Relaxed structures: Hf2Sn2S3Se5

Sheets with different numbers of (100) layers were taken from layered Hf2Sn2S3Se5, stacked as in the bulk. Indices refer to the conventional cell of the ordered crystal (Cm). Each sheet stands free in vacuum, and its atoms and in-plane lattice relaxed.

Hf2Sn2S3Se5 (Cm), relaxed in PBE+D3(BJ) (VASP):
{"group": "Cm", "cell": {"a": 13.535, "b": 3.731, "c": 12.914, "beta": 117.42}, "sites": [["Hf", "2a", 0.0127, 0.5, 0.7641], ["Hf", "2a", 0.4974, 0.5, 0.9946], ["S", "2a", 0.1176, 0, 0.2175], ["S", "2a", 0.1195, 0.5, 0.9827], ["S", "2a", 0.3901, 0.5, 0.7749], ["Se", "2a", 0.132, 0.5, 0.4789], ["Se", "2a", 0.1419, 0, 0.739], ["Se", "2a", 0.3612, 0, 0.0079], ["Se", "2a", 0.3633, 0.5, 0.2655], ["Se", "2a", 0.3694, 0, 0.5303], ["Sn", "2a", 0.4968, 0, 0.2433], ["Sn", "2a", 0.4979, 0.5, 0.5013]]}

A sheet of Hf2Sn2S3Se5 (Cm), 1 layer, relaxed in r2SCAN+D3(BJ) (VASP):
12
Lattice="3.7424 0 0 0 12.9473 0 0 0 16.3722" pbc="T T F"
Se 0 4.276 6.49
Se 1.871 7.609 6.643
S 1.871 0.954 6.785
S 0 10.846 6.859
Hf 1.871 3.138 8.013
Sn 0 6.453 8.198
Hf 0 0.044 8.26
Sn 1.871 9.771 8.29
S 0 2.238 9.491
Se 1.871 5.276 9.709
Se 0 8.627 9.842
Se 1.871 11.978 9.883

A sheet of Hf2Sn2S3Se5 (Cm), 1 layer, relaxed in PBE+D3(BJ) (VASP):
12
Lattice="3.7387 0 0 0 12.9196 0 0 0 16.3722" pbc="T T F"
Se 0 4.265 6.444
Se 1.869 7.593 6.626
S 1.869 0.927 6.772
S 0 10.839 6.847
Hf 1.869 3.122 7.975
Sn 0 6.434 8.209
Hf 0 0.051 8.28
Sn 1.869 9.757 8.295
S 0 2.257 9.487
Se 1.869 5.233 9.726
Se 0 8.609 9.875
Se 1.869 11.969 9.924

A sheet of Hf2Sn2S3Se5 (Cm), 2 layers, relaxed in r2SCAN+D3(BJ) (VASP):
24
Lattice="3.7416 0 0 0 12.9415 0 0 0 22.3796" pbc="T T F"
Se 0 4.249 6.423
Se 1.871 7.585 6.543
S 1.871 0.951 6.709
S 0 10.832 6.759
Hf 1.871 3.125 7.961
Sn 0 6.435 8.104
Hf 0 0.031 8.172
Sn 1.871 9.748 8.184
S 0 2.214 9.428
Se 1.871 5.277 9.632
Se 0 8.613 9.743
Se 1.871 11.946 9.784
Se 1.871 1.176 12.603
Se 0 4.478 12.747
S 1.871 7.727 12.928
S 0 10.8 12.865
Hf 0 0.028 14.12
Sn 1.871 3.339 14.317
Hf 1.871 9.875 14.323
Sn 0 6.659 14.369
S 1.871 12.056 15.584
Se 0 2.161 15.827
Se 1.871 5.528 15.933
Se 0 8.864 15.952

A sheet of Hf2Sn2S3Se5 (Cm), 2 layers, relaxed in PBE+D3(BJ) (VASP):
24
Lattice="3.7374 0 0 0 12.9114 0 0 0 22.3796" pbc="T T F"
Se 0 4.237 6.46
Se 1.869 7.564 6.597
S 1.869 0.939 6.758
S 0 10.821 6.805
Hf 1.869 3.112 8.013
Hf 0 0.039 8.242
Sn 0 6.415 8.187
Sn 1.869 9.734 8.252
S 0 2.222 9.501
Se 1.869 5.24 9.732
Se 0 8.6 9.842
Se 1.869 11.937 9.878
Se 1.869 1.162 12.504
Se 0 4.457 12.652
S 1.869 7.729 12.833
S 0 10.759 12.79
Hf 0 0.02 14.038
Sn 1.869 3.323 14.257
Sn 0 6.649 14.287
Hf 1.869 9.858 14.271
S 1.869 12.043 15.528
Se 0 2.131 15.786
Se 1.869 5.521 15.883
Se 0 8.852 15.916
